Trigonal Cu2ZnPbO4 from first principles

Cu2ZnPbO4 was built from Cu2CdSnO4 (P-3m1; itself made from CuInO2 by substitution) by replacing Cd by Zn, then replacing Sn by Pb.

Structure relaxed by PBEsol in the program VASP. Also run on that structure: PBE+U (GPAW; U = 5.0 eV on Cu 3d) and revTPSS (VASP). Relaxed separately: the machine-learned potential SevenNet-l3i5.

Computing times, on virtual CPUs of a shared server
Method | k-points | One run
PBEsol (VASP) | 14×14×4 | not given
PBE+U (GPAW) | 14×14×4 | 7 min on 8 CPUs
revTPSS (VASP) | 14×14×4 | not given
SevenNet-l3i5 | n/a | under 1 s on 1 CPU
One run is the wall time to compute the 8-atom cell from scratch, at fixed geometry with those k-points, plus any analysis of its bands, orbitals and charges, which differs between methods.

The density of states is a broadened average over interpolated bands, and can be 20% or more from the value at the Fermi level itself. PBEsol often misses the gap of magnetic compounds like this one. The spins were started parallel, and another order may lie lower.

Property | PBEsol | PBE+U | SevenNet-l3i5 | revTPSS
Formation energy (eV/atom) | −0.716 | n/a | −0.692 | n/a
Spin moment per atom (μB) | 0.09 | 0.00 | n/a | 0.10
Volume per atom (Å³) | 13.99 | n/a | 14.71 | n/a
Density of states at E_F (states/eV per atom) | 0.65 | 0.86 | n/a | 0.58

It has no band gap in PBEsol, and the states at the Fermi level are mainly O p and Cu d. In Quantum ESPRESSO, PBEsol converged to another spin state.

At 0 K, SevenNet-l3i5 finds almost no stiffness against one strain.

The crystal is trigonal (P-3m1). Its primitive cell in extended XYZ format, in Å:
8
Lattice="1.6719 -2.8959 0 1.6719 2.8959 0 0 0 11.5612" pbc="T T T"
O 1.672 0.965 0.935
O 1.672 -0.965 7.068
O 1.672 0.965 4.493
O 1.672 -0.965 10.626
Cu 1.672 -0.965 8.866
Cu 1.672 0.965 2.695
Zn 0 0 0
Pb 0 0 5.781